Relaxed structures: In4Al2P3Sb3

Biaxial strain was applied to In4Al2P3Sb3 in the (001) plane. Positive strain is tensile. Indices refer to the conventional cell of the ordered crystal (Cm). The atoms and the rest of the lattice relaxed, so that the only stress is the imposed one.

In4Al2P3Sb3 (Cm), -1.5% biaxial strain in the (001) plane, relaxed in PBEsol:
{"group": "Cm", "cell": {"a": 18.367, "b": 4.244, "c": 8.626, "beta": 103.1}, "sites": [["Al", "2a", 0.485, 0.5, 0.9952], ["Al", "2a", 0.49, 0.5, 0.4904], ["In", "2a", 0.1599, 0.5, 0.8315], ["In", "2a", 0.1765, 0.5, 0.3369], ["In", "2a", 0.3415, 0, 0.1852], ["In", "2a", 0.3432, 0, 0.6562], ["P", "2a", 0.2567, 0, 0.3792], ["P", "2a", 0.4211, 0.5, 0.2156], ["P", "2a", 0.4245, 0.5, 0.7065], ["Sb", "2a", 0.0711, 0.5, 0.0463], ["Sb", "2a", 0.0747, 0.5, 0.5287], ["Sb", "2a", 0.2559, 0, 0.8782]]}

In4Al2P3Sb3 (Cm), +1.5% biaxial strain in the (001) plane, relaxed in PBEsol:
{"group": "Cm", "cell": {"a": 18.926, "b": 4.373, "c": 8.462, "beta": 103.42}, "sites": [["Al", "2a", 0.4869, 0.5, 0.9977], ["Al", "2a", 0.4913, 0.5, 0.4918], ["In", "2a", 0.1615, 0.5, 0.8335], ["In", "2a", 0.1779, 0.5, 0.3392], ["In", "2a", 0.3423, 0, 0.1854], ["In", "2a", 0.3444, 0, 0.6578], ["P", "2a", 0.2559, 0, 0.3776], ["P", "2a", 0.4194, 0.5, 0.2143], ["P", "2a", 0.423, 0.5, 0.7059], ["Sb", "2a", 0.0704, 0.5, 0.0456], ["Sb", "2a", 0.0733, 0.5, 0.5263], ["Sb", "2a", 0.2537, 0, 0.875]]}

In4Al2P3Sb3 (Cm), +3% biaxial strain in the (001) plane, relaxed in PBEsol:
{"group": "Cm", "cell": {"a": 19.206, "b": 4.438, "c": 8.399, "beta": 103.71}, "sites": [["Al", "2a", 0.0083, 0, 0.507], ["Al", "2a", 0.0124, 0, 0.001], ["In", "2a", 0.1553, 0.5, 0.3413], ["In", "2a", 0.1573, 0.5, 0.8144], ["In", "2a", 0.3217, 0, 0.6601], ["In", "2a", 0.3378, 0, 0.1658], ["P", "2a", 0.0775, 0, 0.2941], ["P", "2a", 0.0811, 0, 0.7859], ["P", "2a", 0.2444, 0.5, 0.6233], ["Sb", "2a", 0.2472, 0.5, 0.1265], ["Sb", "2a", 0.4272, 0, 0.4749], ["Sb", "2a", 0.4299, 0, 0.9555]]}

In4Al2P3Sb3 (Cm), +3% biaxial strain in the (001) plane, other dimensions held, relaxed in PBEsol:
{"group": "Cm", "cell": {"a": 19.206, "b": 4.438, "c": 8.553, "beta": 103.61}, "sites": [["Al", "2a", 0.0088, 0, 0.5077], ["Al", "2a", 0.0126, 0, 0.0018], ["In", "2a", 0.1559, 0.5, 0.342], ["In", "2a", 0.1578, 0.5, 0.8145], ["In", "2a", 0.3224, 0, 0.6607], ["In", "2a", 0.3381, 0, 0.1667], ["P", "2a", 0.0773, 0, 0.2942], ["P", "2a", 0.0806, 0, 0.7855], ["P", "2a", 0.244, 0.5, 0.6227], ["Sb", "2a", 0.2465, 0.5, 0.1251], ["Sb", "2a", 0.4268, 0, 0.4734], ["Sb", "2a", 0.4293, 0, 0.9557]]}
